Relaxed structures: KH2OBr3

One point defect at a time was put into KH2OBr3: H vacancy (site 2 of 2); K vacancy; Br vacancy (site 3 of 3). The perfect cell has 28 atoms. Its lattice was held, and the atoms relaxed.

A neutral K vacancy in KH2OBr3 (Pc), 28-atom cell, spin-polarized, relaxed in PBEsol (VASP):
27
Lattice="3.7647 0 -7.9079 8.7981 0 0.3018 -4.3991 -9.1925 -0.1509" pbc="T T T"
Br 5.233 -0.142 -7.85
Br 9.946 -0.399 -7.664
K 3.315 -7.112 -7.413
K 7.701 -6.87 -6.613
Br 4.722 -1.884 -6.103
Br 9.229 -2.258 -6.04
O 1.411 -6.653 -5.58
O 5.242 -6.596 -5.575
H 1.157 -5.75 -5.265
H 5.023 -5.734 -5.14
H 5.026 -7.294 -4.912
H 1.57 -7.16 -4.754
Br 8.461 -4.058 -4.461
Br 4.113 -3.712 -4.494
Br -1.218 -8.793 -4.152
Br 8.177 -0.018 -3.928
Br 2.965 -7.384 -2.586
Br -1.962 -6.963 -2.634
K 1.669 -2.322 -2.588
O 4.001 -2.449 -1.386
H 4.52 -3.282 -1.33
O -0.497 -2.72 -1.211
Br 1.985 -5.482 -1.144
H 4.592 -1.76 -1.008
H 7.673 -3.476 -0.948
Br 6.021 -5.126 -0.681
H 7.763 -1.97 -0.564

A neutral Br vacancy (site 3 of 3) in KH2OBr3 (Pc), 28-atom cell, spin-polarized, relaxed in PBEsol (VASP):
27
Lattice="3.7647 0 -7.9079 8.7981 0 0.3018 -4.3991 -9.1925 -0.1509" pbc="T T T"
Br 5.618 -0.174 -7.796
K 7.821 -6.972 -7.129
K 3.386 -6.996 -6.676
Br 4.719 -1.99 -6.247
Br 9.111 -1.924 -6.193
O 0.943 -6.544 -5.522
O 5.782 -6.5 -5.366
H 0.7 -5.617 -5.268
H 5.552 -5.578 -5.106
H 0.679 -7.066 -4.729
Br 3.827 -3.86 -4.747
H 6.121 -6.92 -4.534
Br 8.264 -3.747 -4.537
Br 3.24 -8.997 -3.951
Br -1.296 -7.873 -3.231
K 1.544 -1.657 -3.19
Br 2.592 -7.124 -2.43
K 6.062 -2.535 -2.383
O 3.552 -2.492 -1.475
H -0.061 -3.685 -1.379
O -0.32 -2.735 -1.442
Br 6.616 -5.83 -1.179
H 3.157 -3.354 -1.191
Br 1.835 -5.205 -0.818
H 3.333 -1.858 -0.752
H -0.191 -2.39 -0.529
Br 6.115 -0.172 0.086
